Tetragonal Mg3Y4Ag from first principles

This crystal was modelled from Mg3La4Ag (P4/mmm) by replacing La by Y.

Method
The geometry is from r2SCAN (VASP, 450 eV cutoff) under symmetry constraints. Single-point runs followed with the hybrid HSE06 (VASP). Values from PBEsol (VASP) and the machine-learned potential PET-MAD-S 1.6 follow a separate relaxation.

Computing times, on virtual CPUs of a shared Intel Xeon server
Method | k-points | One run
r2SCAN (VASP) | 9×9×3 | not given
r2SCAN (GPAW) | 9×9×3 | 3.2 min on 8 CPUs
PBEsol (VASP) | 9×9×3 | not given
v2-sregTM (VASP) | 9×9×3 | not given
SCAN (VASP) | 9×9×3 | not given
HSE06 (VASP) | 8×8×2 | not given
HSEsol (VASP) | 8×8×2 | not given
PET-MAD-S 1.6 | n/a | under 1 s on 1 CPU
One run is the wall time to compute the 8-atom cell from scratch, at fixed geometry with those k-points, plus any analysis of its bands, orbitals and charges, which differs between methods. HSE06 (VASP) takes its exact exchange from every second k-point along each axis. HSEsol (VASP) takes its exact exchange from every second k-point along each axis.

HSE06 tends to make a metal's bands too wide and its moments too large, so a GGA is often nearer to measurement. The density of states is a broadened average over interpolated bands, and can be 20% or more from the value at the Fermi level itself. The k-mesh alone can make changes of about 3% in the density of states, so its trend here is hardly resolved.

Properties
Formation energy (eV/atom): r2SCAN gives −0.182, PBEsol gives −0.156, PET-MAD-S 1.6 gives −0.174
Volume per atom (Å³): r2SCAN gives 26.57, PBEsol gives 25.46, PET-MAD-S 1.6 gives 26.66
Bulk modulus (GPa): PET-MAD-S 1.6 gives 45
Density of states at E_F (states/eV per atom): r2SCAN gives 0.93, HSE06 gives 0.68, PBEsol gives 1.05

It has no band gap in r2SCAN, and the states at the Fermi level are mainly Y d. It has none in HSE06 or HSEsol either.

Stability
At 0 K, PET-MAD-S 1.6 finds no imaginary vibration in a supercell of 32 atoms.

Structure
Tetragonal, P4/mmm (No. 123), with a = 3.756 Å, c = 15.065 Å
Mg 1c (1/2, 1/2, 0), 2h (1/2, 1/2, 0.2545)
Ag 1d (1/2, 1/2, 1/2)
Y 2g (0, 0, 0.1292), 2g (0, 0, 0.3848)